Relaxed structures: ZrO2

In ZrO2, every Zr atom was replaced by V, Hf or W. Each began in the structure of ZrO2, and the atoms and the lattice relaxed within its symmetry.

VO2 (P21/c), spin-polarized, relaxed in PBE (VASP):
{"group": "P2_1/c", "cell": {"a": 4.786, "b": 4.825, "c": 4.971, "beta": 101.53}, "sites": [["O", "4e", 0.0672, 0.1709, 0.8516], ["O", "4e", 0.4443, 0.7413, 0.9789], ["V", "4e", 0.2772, 0.0533, 0.206]]}

VO2 (P21/c), held on the lattice of ZrO2, spin-polarized, relaxed in PBE (VASP):
{"group": "P2_1/c", "cell": {"a": 5.192, "b": 5.245, "c": 5.38, "beta": 99.66}, "sites": [["O", "4e", 0.1035, 0.1749, 0.8861], ["O", "4e", 0.4438, 0.6782, 0.803], ["V", "4e", 0.28, 0.1172, 0.1988]]}
